Computed properties of Ag2SnWS6 (R3)

This crystal was derived from Ag2HfWS6 (R3; itself made from LiTaO3 by substitution) by replacing Hf by Sn.

VASP relaxed the cell in PBE, with PBE PAW potentials (S, Ag, Sn_d, W_sv), a 450 eV cutoff, Gaussian smearing of 0.1 eV. That geometry also served for r2SCAN (VASP). A copy was also relaxed with the machine-learned potential MACE-MPA-0.

Computing times, on virtual CPUs of a shared server
Method | k-points | One run
PBE (VASP) | 6×6×6 | 3.5 min on 1 CPU
r2SCAN (VASP) | 6×6×6 | 3.5 min on 2 CPUs
MACE-MPA-0 | n/a | under 1 s on 1 CPU
One run is the wall time to compute the 10-atom cell from scratch, at fixed geometry with those k-points, plus any analysis of its bands, orbitals and charges, which differs between methods.

The density of states is a broadened average over interpolated bands, and can be 20% or more from the value at the Fermi level itself. The orbitals' densities at the program's own Fermi level add up to more than the PBE density of states. Two such values in three are over 10% too low, and some by half. The formation energy's elemental references include the S8 molecule.

Trigonal, R3 (No. 146, hexagonal axes), with a = 6.562 Å, c = 17.079 Å
S 9b (0.3090, 0.3429, 0.0968), 9b (0.0358, 0.3781, 0.2550)
Ag 3a (0, 0, 0.6993), 3a (0, 0, 0.3029)
Sn 3a (0, 0, 0.9805)
W 3a (0, 0, 0.4858)

Method | Formation energy (eV/atom) | Volume per atom (Å³) | Density of states at E_F (states/eV per atom)
PBE | −0.159 | 21.23 | 0.27
MACE-MPA-0 | −0.168 | 21.28 | n/a
r2SCAN | n/a | n/a | 0.19

It has no band gap in PBE.

At 0 K, MACE-MPA-0 finds it unstable against strain.